Monoclinic Hf4Nb2C3N3 from first principles

The starting structure is that of HfN (Fm-3m), with 1/2 of the N replaced by C and 1/3 of the Hf replaced by Nb in one ordered arrangement.

Method
PBEsol: plane-wave DFT (VASP), gave the structure
PET-OMat-S: machine-learned potential, relaxed for itself

Computing times, on virtual CPUs of a shared server
Method | k-points | One run
PBEsol (VASP) | 6×10×4 | 5.3 min on 2 CPUs
r2SCAN+rVV10 (VASP) | 6×10×4 | 4.6 min on 6 CPUs
PET-OMat-S | n/a | under 1 s on 1 CPU
One run is the wall time to compute the 12-atom cell from scratch, at fixed geometry with those k-points, plus any analysis of its bands, orbitals and charges, which differs between methods.

The density of states is a broadened average over interpolated bands, and can be 20% or more from the value at the Fermi level itself. The formation energy's elemental references include diamond-cubic C.

Structure
data_Hf4Nb2C3N3
_symmetry_space_group_name_H-M 'Pm'
_symmetry_Int_Tables_number 6
_cell_length_a 5.539
_cell_length_b 3.189
_cell_length_c 7.761
_cell_angle_alpha 90
_cell_angle_beta 90.04
_cell_angle_gamma 90
loop_
_atom_site_label
_atom_site_fract_x
_atom_site_fract_y
_atom_site_fract_z
C1 0.3327 0 0.8316
C2 0.8343 0.5 0.8295
C3 0.4998 0.5 0.5006
N1 0 0 0.4962
N2 0.1639 0.5 0.1695
N3 0.6698 0 0.1698
Nb1 0.658 0 0.6671
Nb2 0.1759 0.5 0.6689
Hf1 0.0005 0 0.9917
Hf2 0.4996 0.5 0.9926
Hf3 0.8305 0.5 0.3423
Hf4 0.335 0 0.3402

Properties
Property | Method and value
Formation energy (eV/atom) | PBEsol gives −1.401, PET-OMat-S gives −1.286
Volume per atom (Å³) | PBEsol gives 11.42, PET-OMat-S gives 11.81
Bulk modulus (GPa) | PET-OMat-S gives 251
Density of states within 0.4 eV of E_F (states/eV per atom) | PBEsol gives 0.25

It has no band gap in PBEsol, and the states at the Fermi level are mainly Hf d and Nb d.

Stability
At 0 K, PET-OMat-S finds no imaginary vibration in a supercell of 24 atoms.